SbScF6 (R-3)

This crystal was built from IrAlF6 (R-3) by replacing Ir by Sb, then replacing Al by Sc.

Our DFT code relaxed the cell in r2SCAN, with our DFT code's soft PAW datasets, plane waves to 500 eV, Gaussian smearing of 0.02 eV. A copy was also relaxed with PBEsol (our DFT code) and the machine-learned potential PET-MAD-S 1.6+D3(BJ).

Computing times, on virtual CPUs of a shared AMD EPYC server
Method | k-points | One run
r2SCAN (our DFT code) | 6×6×6 | 28 s on 1 CPU
PBEsol (our DFT code) | 6×6×6 | 20 s on 1 CPU
revTPSS (VASP) | 6×6×6 | not given
PET-MAD-S 1.6+D3(BJ) | n/a | under 1 s on 1 CPU
One run is the wall time to compute the 8-atom cell from scratch, at fixed geometry with those k-points, plus any analysis of its bands, orbitals and charges, which differs between methods.

A machine-learned potential finds that this structure, once disturbed, distorts and gains at least 8 meV per atom. Spin-orbit coupling is left out of the properties listed below, though the crystal holds Sb.

Property | r2SCAN | PBEsol | PET-MAD-S 1.6+D3(BJ)
Band gap (eV) | 4.62 | 4.30 | n/a
Formation energy (eV/atom) | −3.269 | −3.084 | −3.299
Volume per atom (Å³) | 16.91 | 18.21 | 15.24
Mean static permittivity | n/a | 14.8 | n/a
Bulk modulus (GPa) | n/a | 8 | 19

In r2SCAN the gap is indirect; the valence edge is mainly F p and Sb s; the conduction edge is mainly Sc d and Sb p. The hybrid HSE06 in our DFT code has no result, as it relaxes the crystal to another structure. The hybrid M06 in the program VASP has no result, as it failed a test of convergence.

At 0 K, r2SCAN finds no imaginary vibration at the zone centre, though PET-MAD-S 1.6+D3(BJ) finds it unstable, with imaginary vibration in a supercell of 64 atoms (down to 107i cm⁻¹).

data_SbScF6
_symmetry_space_group_name_H-M 'R-3'
_symmetry_Int_Tables_number 148
_cell_length_a 5.642
_cell_length_b 5.642
_cell_length_c 14.723
_cell_angle_alpha 90
_cell_angle_beta 90
_cell_angle_gamma 120
loop_
_atom_site_label
_atom_site_fract_x
_atom_site_fract_y
_atom_site_fract_z
F1 0.0619 0.3178 0.0797
Sc1 0 0 0
Sb1 0 0 0.5